Tetragonal Zr2FeNi from first principles

The starting structure is a calculated one from the Alexandria database (agm003178482).

The geometry is from r2SCAN (our DFT code, 500 eV cutoff) under symmetry constraints. Single-point runs followed with PBEsol+SOC (VASP). Values from PBEsol (our DFT code) follow a separate relaxation.

Computing times, on virtual CPUs of a shared AMD EPYC server
Method | k-points | One run
r2SCAN (our DFT code) | 12×12×6 | 68 s on 1 CPU
r2SCAN (VASP) | 12×12×6 | not given
PBEsol (our DFT code) | 12×12×6 | 44 s on 1 CPU
PBEsol+SOC (VASP) | 12×12×6 | not given
MS1 (VASP) | 12×12×6 | not given
rSCAN (VASP) | 12×12×6 | not given
HSE06 (our DFT code) | 10×10×5 | 64 s on 6 CPUs
RPA@PBEsol (VASP) | n/a | not given
PBEsol+DMFT (w2dynamics) | 18×18×10 | not given
One run is the wall time to compute the 4-atom cell from scratch, at fixed geometry with those k-points, plus any analysis of its bands, orbitals and charges, which differs between methods. The RPA's time for a cell covers about twenty starts of its program, on the primitive cell and several k-meshes, which count as one run. DMFT's k-points and times are for primitive cells, which can have fewer atoms, and one run covers its bands and all the iterations of its loop.

r2SCAN tends to overstate a metal's moments. The density of states is a broadened average over interpolated bands, and can be 20% or more from the value at the Fermi level itself. Bulk Zr2FeNi was computed with parallel spins. At its relaxed geometry under PBEsol, one antiparallel start ends within 15 meV per magnetic atom, so the true order is left open. That test may not hold for r2SCAN, which finds much larger moments.

The crystal is tetragonal (P4/mmm). Its primitive cell in extended XYZ format, in Å:
4
Lattice="3.2162 0 0 0 3.2162 0 0 0 6.3351" pbc="T T T"
Fe 1.608 1.608 0
Ni 1.608 1.608 3.168
Zr 0 0 1.564
Zr 0 0 4.772

Formation energy (eV/atom): r2SCAN gives −0.208, PBEsol gives −0.296
Spin moment per atom (μB): r2SCAN gives 0.21, PBEsol gives 0.12, PBEsol+SOC gives 0.17
Volume per atom (Å³): r2SCAN gives 16.38, PBEsol gives 15.66
Bulk modulus (GPa): r2SCAN gives 133, PBEsol gives 150
Density of states at E_F (states/eV per atom): r2SCAN gives 0.82, PBEsol gives 0.97, PBEsol+SOC gives 0.96
Shear modulus (GPa): r2SCAN gives 43, PBEsol gives 38

It has no band gap in r2SCAN. With 16×16×8 k-points in place of 12×12×6, r2SCAN gives a spin moment per atom of 0.24 μB. Dynamical mean-field theory (PBEsol+DMFT in w2dynamics; U = 6.6 eV and J = 0.82 eV on Fe d; U = 8.5 eV and J = 0.93 eV on Ni d) describes the paramagnet at 600 K. Such results depend on U and J. The paramagnet is a Fermi liquid. It has a mass enhancement of 1.6 and no large unscreened d moment.

At 0 K, PBEsol finds no imaginary vibration at the zone centre. The RPA's numerical error is about 5 meV per atom in a crystal with a clear gap and 15 in one without (40 in a magnetic metal), or at times three times that, so it doesn't resolve smaller differences. Its formation energies count from magnetic elements whose own energies can be 0.1 to 0.2 eV per atom off. In RPA@PBEsol (VASP), at the r2SCAN geometry and so with some strain energy, this crystal's formation energy from the elements is −0.266 eV/atom.